Relaxed structures: VPd2Au

In VPd2Au, every Au atom was replaced by Ni or Cu. Each began in the structure of VPd2Au, and the atoms and the lattice relaxed within its symmetry.

VPd2Au (P4/mmm), relaxed in rev-vdW-DF2 (VASP):
{"group": "P4/mmm", "cell": {"a": 2.768, "c": 7.86}, "sites": [["Au", "1b", 0, 0, 0.5], ["Pd", "2h", 0.5, 0.5, 0.2265], ["V", "1a", 0, 0, 0]]}

VPd2Au (P4/mmm), relaxed in vdW-DF3-opt1 (Quantum ESPRESSO):
{"group": "P4/mmm", "cell": {"a": 2.759, "c": 7.83}, "sites": [["Au", "1b", 0, 0, 0.5], ["Pd", "2h", 0.5, 0.5, 0.2264], ["V", "1a", 0, 0, 0]]}

VPd2Ni (P4/mmm), relaxed in PBEsol (our DFT code):
{"group": "P4/mmm", "cell": {"a": 2.662, "c": 7.376}, "sites": [["Ni", "1b", 0, 0, 0.5], ["Pd", "2h", 0.5, 0.5, 0.2513], ["V", "1a", 0, 0, 0]]}

VPd2Ni (P4/mmm), relaxed in HSE06 (our DFT code):
{"group": "P4/mmm", "cell": {"a": 2.666, "c": 7.466}, "sites": [["Ni", "1b", 0, 0, 0.5], ["Pd", "2h", 0.5, 0.5, 0.2488], ["V", "1a", 0, 0, 0]]}

VPd2Cu (P4/mmm), relaxed in rev-vdW-DF2 (VASP):
{"group": "P4/mmm", "cell": {"a": 2.736, "c": 7.3}, "sites": [["Cu", "1b", 0, 0, 0.5], ["Pd", "2h", 0.5, 0.5, 0.249], ["V", "1a", 0, 0, 0]]}

VPd2Ni (P4/mmm), held on the lattice of VPd2Au, spin-polarized, relaxed in r2SCAN (our DFT code):
{"group": "P4/mmm", "cell": {"a": 2.762, "c": 7.897}, "sites": [["Ni", "1b", 0, 0, 0.5], ["Pd", "2h", 0.5, 0.5, 0.2488], ["V", "1a", 0, 0, 0]]}

VPd2Ni (P4/mmm), held on the lattice of VPd2Au, spin-polarized, relaxed in PBEsol (our DFT code):
{"group": "P4/mmm", "cell": {"a": 2.746, "c": 7.798}, "sites": [["Ni", "1b", 0, 0, 0.5], ["Pd", "2h", 0.5, 0.5, 0.2464], ["V", "1a", 0, 0, 0]]}

VPd2Ni (P4/mmm), held on the lattice of VPd2Au, spin-polarized, relaxed in HSE06 (our DFT code):
{"group": "P4/mmm", "cell": {"a": 2.759, "c": 7.878}, "sites": [["Ni", "1b", 0, 0, 0.5], ["Pd", "2h", 0.5, 0.5, 0.2484], ["V", "1a", 0, 0, 0]]}
